Relaxed structures: Ni3Cd2Sn2

Films of Ni3Cd2Sn2 with (001) faces were cut to different thicknesses. Each has the bulk's composition, and bare surfaces. Indices refer to the conventional cell of the ordered crystal (C2/m). The in-plane lattice was held at the bulk's, and all atoms relaxed.

The (001) surface of Ni3Cd2Sn2 (C2/m), 4.9 Å film, relaxed in PBE:
7
Lattice="4.2257 0 0 -2.1129 6.1217 0 0 0 16.2529" pbc="T T F"
Cd 0 4.173 6.611
Ni 2.113 2.521 6.799
Sn 0 0.956 6.912
Ni 2.113 4.677 8.126
Sn 2.113 2.277 9.341
Ni 0 0.712 9.454
Cd 0 5.182 9.642

The (001) surface of Ni3Cd2Sn2 (C2/m), 9.8 Å film, relaxed in PBE:
14
Lattice="4.2257 0 0 -2.1129 6.1217 0 0 0 21.1646" pbc="T T F"
Cd 0 4.215 6.457
Ni 2.113 2.55 6.719
Sn 0 0.969 7.001
Ni 2.113 4.691 7.96
Sn 2.113 2.378 9.238
Cd 0 5.211 9.462
Ni 0 0.767 9.69
Ni 2.113 1.022 11.474
Cd 0 2.699 11.702
Sn 2.113 5.532 11.926
Ni 2.113 3.219 13.205
Sn 2.113 0.819 14.163
Ni 2.113 5.36 14.446
Cd 0 3.695 14.708

The (001) surface of Ni3Cd2Sn2 (C2/m), 14.7 Å film, relaxed in PBE:
21
Lattice="4.2257 0 0 -2.1129 6.1217 0 0 0 26.0762" pbc="T T F"
Cd 0 4.206 6.459
Ni 2.113 2.529 6.691
Sn 0 0.944 7.005
Ni 2.113 4.673 7.95
Sn 2.113 2.36 9.199
Cd 0 5.195 9.465
Ni 0 0.742 9.711
Ni 2.113 1.035 11.43
Cd 0 2.752 11.58
Sn 2.113 5.568 12
Ni 2.113 3.233 13.038
Sn 2.113 0.897 14.076
Cd 0 3.714 14.496
Ni 2.113 5.431 14.647
Ni 0 5.724 16.365
Cd 0 1.27 16.611
Sn 2.113 4.106 16.877
Ni 2.113 1.793 18.127
Sn 0 5.522 19.071
Ni 2.113 3.937 19.385
Cd 0 2.26 19.618
